Relaxed structures: GaSc5N6

One point defect at a time was put into GaSc5N6: N vacancy (site 4 of 4); Sc vacancy (site 2 of 3); Sc vacancy (site 3 of 3). The perfect cell has 36 atoms. Its lattice was held, and the atoms relaxed.

A neutral N vacancy (site 4 of 4) in GaSc5N6 (P-6m2), 36-atom cell, relaxed in r2SCAN (VASP):
{"group": "P-62m", "cell": {"a": 6.377, "c": 13.401}, "sites": [["Ga", "3g", 0, 0.6475, 0.5], ["N", "2d", "1/3", "2/3", 0.5], ["N", "2e", 0, 0, 0.1719], ["N", "3f", 0, 0.6673, 0], ["N", "4h", "1/3", "2/3", 0.1701], ["N", "6i", 0, 0.6689, 0.3405], ["Sc", "1a", 0, 0, 0], ["Sc", "2c", "1/3", "2/3", 0], ["Sc", "2e", 0, 0, 0.3406], ["Sc", "4h", "1/3", "2/3", 0.3373], ["Sc", "6i", 0, 0.6679, 0.1683]]}

A neutral N vacancy (site 4 of 4) in GaSc5N6 (P-6m2), 36-atom cell, relaxed in PBEsol (Quantum ESPRESSO):
{"group": "P-62m", "cell": {"a": 6.324, "c": 13.296}, "sites": [["Ga", "3g", 0, 0.6478, 0.5], ["N", "2d", "1/3", "2/3", 0.5], ["N", "2e", 0, 0, 0.1719], ["N", "3f", 0, 0.6673, 0], ["N", "4h", "1/3", "2/3", 0.1701], ["N", "6i", 0, 0.6698, 0.3402], ["Sc", "1a", 0, 0, 0], ["Sc", "2c", "1/3", "2/3", 0], ["Sc", "2e", 0, 0, 0.3381], ["Sc", "4h", "1/3", "2/3", 0.3366], ["Sc", "6i", 0, 0.6675, 0.1678]]}

A neutral Sc vacancy (site 2 of 3) in GaSc5N6 (P-6m2), 36-atom cell, spin-polarized, relaxed in r2SCAN (VASP):
{"group": "P31m", "cell": {"a": 6.377, "c": 13.401}, "sites": [["Ga", "3c", 0, 0.6762, 0.5064], ["N", "1a", 0, 0, 0.1702], ["N", "1a", 0, 0, 0.5014], ["N", "1a", 0, 0, 0.8442], ["N", "2b", "1/3", "2/3", 0.1683], ["N", "2b", "1/3", "2/3", 0.4999], ["N", "2b", "1/3", "2/3", 0.8294], ["N", "3c", 0, 0.6553, 0.6601], ["N", "3c", 0, 0.6649, 0.0004], ["N", "3c", 0, 0.6686, 0.3362], ["Sc", "1a", 0, 0, 0.0015], ["Sc", "1a", 0, 0, 0.3357], ["Sc", "2b", "1/3", "2/3", 0.3407], ["Sc", "2b", "1/3", "2/3", 0.6601], ["Sc", "2b", "1/3", "2/3", 0.9969], ["Sc", "3c", 0, 0.6635, 0.1684], ["Sc", "3c", 0, 0.6778, 0.8266]]}

A neutral Sc vacancy (site 2 of 3) in GaSc5N6 (P-6m2), 36-atom cell, spin-polarized, relaxed in PBEsol (Quantum ESPRESSO) (doubtful):
{"group": "P31m", "cell": {"a": 6.324, "c": 13.296}, "sites": [["Ga", "3c", 0, 0.6836, 0.5159], ["N", "1a", 0, 0, 0.1662], ["N", "1a", 0, 0, 0.4977], ["N", "1a", 0, 0, 0.8447], ["N", "2b", "1/3", "2/3", 0.1645], ["N", "2b", "1/3", "2/3", 0.5001], ["N", "2b", "1/3", "2/3", 0.8315], ["N", "3c", 0, 0.651, 0.6653], ["N", "3c", 0, 0.666, 0.9992], ["N", "3c", 0, 0.6676, 0.329], ["Sc", "1a", 0, 0, 0.0009], ["Sc", "1a", 0, 0, 0.3356], ["Sc", "2b", "1/3", "2/3", 0.3407], ["Sc", "2b", "1/3", "2/3", 0.6618], ["Sc", "2b", "1/3", "2/3", 0.9957], ["Sc", "3c", 0, 0.6627, 0.1672], ["Sc", "3c", 0, 0.6762, 0.8248]]}

A neutral Sc vacancy (site 3 of 3) in GaSc5N6 (P-6m2), 36-atom cell, spin-polarized, relaxed in r2SCAN (VASP):
{"group": "P-62m", "cell": {"a": 6.377, "c": 13.401}, "sites": [["Ga", "3g", 0, 0.6625, 0.5], ["N", "1b", 0, 0, 0.5], ["N", "2d", "1/3", "2/3", 0.5], ["N", "2e", 0, 0, 0.1798], ["N", "3f", 0, 0.6502, 0], ["N", "4h", "1/3", "2/3", 0.1681], ["N", "6i", 0, 0.6651, 0.3375], ["Sc", "2c", "1/3", "2/3", 0], ["Sc", "2e", 0, 0, 0.3402], ["Sc", "4h", "1/3", "2/3", 0.3366], ["Sc", "6i", 0, 0.6751, 0.1659]]}

A neutral Sc vacancy (site 3 of 3) in GaSc5N6 (P-6m2), 36-atom cell, spin-polarized, relaxed in PBEsol (Quantum ESPRESSO):
{"group": "P-62m", "cell": {"a": 6.324, "c": 13.296}, "sites": [["Ga", "3g", 0, 0.6621, 0.5], ["N", "1b", 0, 0, 0.5], ["N", "2d", "1/3", "2/3", 0.5], ["N", "2e", 0, 0, 0.1808], ["N", "3f", 0, 0.6469, 0], ["N", "4h", "1/3", "2/3", 0.1683], ["N", "6i", 0, 0.6651, 0.3361], ["Sc", "2c", "1/3", "2/3", 0], ["Sc", "2e", 0, 0, 0.3386], ["Sc", "4h", "1/3", "2/3", 0.3346], ["Sc", "6i", 0, 0.6758, 0.1633]]}
